Crystal record: NaHgSbS4 (I-4)

NaHgSbS4 was modelled from NaHgPS4 (I-4) by replacing P by Sb.

How was it computed?
Our DFT code relaxed the cell in r2SCAN, with our DFT code's soft PAW datasets, plane waves to 500 eV, Gaussian smearing of 0.02 eV. That geometry also served for the hybrid HSE06 (our DFT code). A copy was also relaxed with PBEsol (our DFT code).

Computing times, on virtual CPUs of a shared AMD EPYC server
Method | k-points | One run
r2SCAN (our DFT code) | 5×5×5 | 45 s on 1 CPU
PBEsol (our DFT code) | 5×5×5 | 29 s on 1 CPU
r2SCAN+SOC (our DFT code) | 5×5×5 | 60 s on 1 CPU
mTASK (VASP) | 5×5×5 | not given
DD-RSH-CAM (VASP) | 3×3×3 | not given
HSE06 (our DFT code) | 3×3×3 | 33 s on 1 CPU
One run is the wall time to compute the 7-atom cell from scratch, at fixed geometry with those k-points, plus any analysis of its bands, orbitals and charges, which differs between methods. One run of DD-RSH-CAM (VASP) leaves out the run for its permittivity.

Spin-orbit coupling is left out of the properties listed below, though the crystal holds Hg and Sb. The formation energy's elemental references include the S8 molecule.

Where are the atoms?
The crystal is tetragonal (I-4). Its primitive cell in POSCAR format:
NaHgSbS4
1.0
-3.2722 3.2722 4.8195
3.2722 -3.2722 4.8195
3.2722 3.2722 -4.8195
Na Sb S Hg
1 1 4 1
Direct
0 0 0
0.25 0.75 0.5
0.1545 0.6292 0.0531
0.3708 0.4239 0.5253
0.5761 0.1014 0.9469
0.8986 0.8455 0.4747
0.5 0.5 0

What is known of its stability?
At 0 K, r2SCAN finds no imaginary vibration at the zone centre, though local-orbital LDA in the program SIESTA finds almost no stiffness against one strain.

What does the calculation predict?
Band gap (eV): r2SCAN gives 2.01, HSE06 gives 2.68, PBEsol gives 1.56
Formation energy (eV/atom): r2SCAN gives −0.449, PBEsol gives −0.332
Volume per atom (Å³): r2SCAN gives 29.49, PBEsol gives 28.83
Mean static permittivity: PBEsol gives 12.5
Bulk modulus (GPa): PBEsol gives 16
Harmonic-mean electron mass (m_e): r2SCAN gives 0.426, PBEsol gives 0.384

In r2SCAN the gap is indirect; the valence edge is mainly S p. mTASK in the program VASP disagrees on the harmonic-mean electron mass, giving 0.962 m_e. Local-orbital LDA in the program SIESTA disagrees on the volume per atom, giving 25.33 Å³.